Relaxed structures: CsKSnCl6

A uniaxial stress strained CsKSnCl6 along [001]. Positive strain is tensile. The atoms and the rest of the lattice relaxed, so that the only stress is the imposed one.

CsKSnCl6 (F-43m), relaxed in PBE (ABINIT):
{"group": "F-43m", "cell": {"a": 10.517}, "sites": [["Cl", "24f", 0, 0, 0.2355], ["Cs", "4c", 0.25, 0.25, 0.25], ["K", "4d", 0.25, 0.25, 0.75], ["Sn", "4a", 0, 0, 0]]}

CsKSnCl6 (F-43m), -0.8% uniaxial strain along [001], relaxed in PBE (ABINIT):
{"group": "I-4m2", "cell": {"a": 7.457, "c": 10.433}, "sites": [["Cl", "4e", 0, 0, 0.2371], ["Cl", "8g", 0.2349, 0.2349, 0], ["Cs", "2d", 0, 0.5, 0.75], ["K", "2c", 0, 0.5, 0.25], ["Sn", "2a", 0, 0, 0]]}

CsKSnCl6 (F-43m), -1.6% uniaxial strain along [001], relaxed in PBE (ABINIT):
{"group": "I-4m2", "cell": {"a": 7.478, "c": 10.349}, "sites": [["Cl", "4e", 0, 0, 0.2387], ["Cl", "8g", 0.2344, 0.2344, 0], ["Cs", "2d", 0, 0.5, 0.75], ["K", "2c", 0, 0.5, 0.25], ["Sn", "2a", 0, 0, 0]]}

CsKSnCl6 (F-43m), -2.4% uniaxial strain along [001], relaxed in PBE (ABINIT):
{"group": "I-4m2", "cell": {"a": 7.499, "c": 10.265}, "sites": [["Cl", "4e", 0, 0, 0.2404], ["Cl", "8g", 0.2338, 0.2338, 0], ["Cs", "2c", 0, 0.5, 0.25], ["K", "2d", 0, 0.5, 0.75], ["Sn", "2a", 0, 0, 0]]}

CsKSnCl6 (F-43m), -2.4% uniaxial strain along [001], other dimensions held, relaxed in PBE (ABINIT):
{"group": "I-4m2", "cell": {"a": 7.437, "c": 10.265}, "sites": [["Cl", "4e", 0, 0, 0.2404], ["Cl", "8g", 0.2355, 0.2355, 0], ["Cs", "2d", 0, 0.5, 0.75], ["K", "2c", 0, 0.5, 0.25], ["Sn", "2a", 0, 0, 0]]}
